Relaxed structures: SnP2O6

The amount of Si in SnP2O6 was varied, by putting it in place of one P atom (site 1 of 2) in cells of 36 and 18 atoms. In each cell the atoms and the lattice relaxed.

SnP2O6 (R3), relaxed in PBE+D3(BJ) (VASP):
{"group": "R3", "cell": {"a": 5.133, "c": 16.661}, "sites": [["O", "9b", 0.0096, 0.4167, 0.9158], ["O", "9b", 0.0107, 0.5978, 0.0841], ["P", "3a", 0, 0, 0.2707], ["P", "3a", 0, 0, 0.3963], ["Sn", "3a", 0, 0, 0.6672]]}

Si substituting for P (site 1 of 2) in SnP2O6 (R3), 12.5% Si, spin-polarized, relaxed in PBE+D3(BJ) (VASP):
{"group": "R3", "cell": {"a": 10.265, "c": 16.561}, "sites": [["O", "9b", 0.0007, 0.2969, 0.9152], ["O", "9b", 0.0362, 0.1713, 0.7503], ["O", "9b", 0.0422, 0.6757, 0.7507], ["O", "9b", 0.0471, 0.8741, 0.5807], ["O", "9b", 0.1304, 0.4609, 0.7513], ["O", "9b", 0.1382, 0.6766, 0.5818], ["O", "9b", 0.1611, 0.0329, 0.4185], ["O", "9b", 0.1663, 0.1446, 0.2556], ["P", "3a", 0, 0, 0.4015], ["P", "9b", 0.0005, 0.4969, 0.3959], ["P", "9b", 0.1625, 0.3347, 0.6028], ["Si", "3a", 0, 0, 0.2616], ["Sn", "3a", 0, 0, 0.6662], ["Sn", "9b", 0.0007, 0.505, 0.6661]]}

Si substituting for P (site 1 of 2) in SnP2O6 (R3), 25% Si, spin-polarized, relaxed in PBE+D3(BJ) (VASP):
18
Lattice="-5.1336 0 0 -2.5668 -4.4458 0 2.5668 -1.4819 10.965" pbc="T T T"
P -2.567 -1.482 1.068
O -4.644 -4.496 1.365
O -1.572 -2.621 1.365
O -4.051 -1.774 1.365
O -6.226 -4.771 4.107
O -3.022 -3.007 4.107
O -1.019 -1.114 4.107
P -2.567 -4.446 4.461
Sn -2.567 -1.482 5.515
P -2.567 -4.446 6.554
O -4.054 -4.729 6.903
O -2.068 -3.016 6.903
O 0.989 -1.147 6.903
O -0.949 -4.259 9.625
O -3.537 -3.138 9.625
O -0.647 -1.494 9.625
Si 0 -2.964 9.713
Sn -2.567 -4.446 10.88
